Computed properties of Pb2LaBiO6 (P4/mmm)

Pb2LaBiO6 was derived from Sr2ScNbO6 (P4/mmm; itself made from SrTiO3 by substitution) by replacing Nb by Bi, then replacing Sr by Pb, then replacing Sc by La.

We optimised the atoms and lattice with plane-wave PBE in VASP, keeping the symmetry. For comparison we relaxed it with the machine-learned potential SevenNet-0.

Computing times, on virtual CPUs of a shared server
Method | k-points | One run
PBE (VASP) | 7×7×4 | 4.5 min on 2 CPUs
r2SCAN (VASP) | 7×7×4 | 8.5 min on 2 CPUs
SevenNet-0 | n/a | under 1 s on 1 CPU
One run is the wall time to compute the 10-atom cell from scratch, at fixed geometry with those k-points, plus any analysis of its bands, orbitals and charges, which differs between methods.

A machine-learned potential finds that this structure, once disturbed, distorts and gains at least 229 meV per atom. The density of states is a broadened average over interpolated bands, and can be 20% or more from the value at the Fermi level itself.

The crystal is tetragonal, P4/mmm (No. 123), with a = 4.460 Å, c = 8.828 Å. Its sites are O 2f (0, 1/2, 0), 2h (1/2, 1/2, 0.235), 2e (0, 1/2, 1/2); La 1d (1/2, 1/2, 1/2); Pb 2g (0, 0, 0.253); Bi 1c (1/2, 1/2, 0).

Property | Method and value
Formation energy (eV/atom) | PBE gives −1.337, SevenNet-0 gives −1.387
Volume per atom (Å³) | PBE gives 17.56, SevenNet-0 gives 17.65
Density of states at E_F (states/eV per atom) | PBE gives 0.25

It has no band gap in PBE, and the states at the Fermi level are mainly O p.

At 0 K, SevenNet-0 finds it unstable, with imaginary vibration at the zone centre (down to 181i cm⁻¹).